Relaxed structures: Na4MgSi2Se6

In Na4MgSi2Se6, a fraction x of the Si atoms was replaced by Ge. Every composition used one cell of 13 atoms with 2 of these sites, and the atoms and the lattice relaxed.

Na4MgSiGeSe6 (P1), relaxed in PBEsol (VASP):
13
Lattice="3.8291 -5.9178 0.0078 3.8479 5.9299 -0.0086 -2.0132 -0.0126 6.749" pbc="T T T"
Na 0.031 0.038 0.017
Se 1.245 -2.325 1.702
Se 5.38 -0.188 1.811
Se 1.537 1.92 1.885
Si 5.488 1.781 2.974
Na 2.821 -0.422 3.381
Mg 2.817 3.854 3.395
Ge 0.055 1.774 3.732
Se 4.193 1.893 4.836
Se 0.297 -0.27 4.959
Se 4.434 -2.266 5.074
Na 1.824 1.586 6.714
Na 1.856 -2.243 6.75

Na4MgSiGeSe6 (P1), relaxed in r2SCAN (VASP):
13
Lattice="3.8355 -5.947 -0.0005 3.8525 5.958 -0.0187 -2.0322 -0.0133 6.7698" pbc="T T T"
Na 3.875 -2.237 -0.007
Na 0.028 0.001 0.015
Se 1.25 -2.346 1.724
Se 5.371 -0.171 1.803
Se 1.516 1.914 1.886
Si 5.491 1.786 2.974
Na 2.817 -0.402 3.381
Mg 2.812 3.875 3.397
Ge 0.048 1.779 3.737
Se 4.201 1.887 4.831
Se 0.298 -0.253 4.971
Se 4.424 -2.285 5.057
Na 1.81 1.613 6.728

Na4MgGe2Se6 (C2), relaxed in HSE06 (VASP):
{"group": "C2", "cell": {"a": 7.756, "b": 12.005, "c": 7.129, "beta": 106.73}, "sites": [["Ge", "4c", 0.1624, 0.1495, 0.5558], ["Mg", "2b", 0, 0.826, 0.5], ["Na", "2a", 0, 0.0041, 0], ["Na", "2a", 0, 0.3105, 0], ["Na", "2a", 0, 0.6355, 0], ["Na", "2b", 0, 0.4637, 0.5], ["Se", "4c", 0.2245, 0.8062, 0.2521], ["Se", "4c", 0.2286, 0.6614, 0.7187], ["Se", "4c", 0.2307, 0.9803, 0.7332]]}

Na4MgGe2Se6 (C2), relaxed in PBEsol (VASP):
{"group": "C2", "cell": {"a": 7.72, "b": 11.911, "c": 7.063, "beta": 106.62}, "sites": [["Ge", "4c", 0.1632, 0.1497, 0.5573], ["Mg", "2b", 0, 0.8259, 0.5], ["Na", "2a", 0, 0.0051, 0], ["Na", "2a", 0, 0.3108, 0], ["Na", "2a", 0, 0.6337, 0], ["Na", "2b", 0, 0.4637, 0.5], ["Se", "4c", 0.2237, 0.8082, 0.2473], ["Se", "4c", 0.227, 0.6619, 0.7217], ["Se", "4c", 0.2312, 0.9779, 0.7356]]}
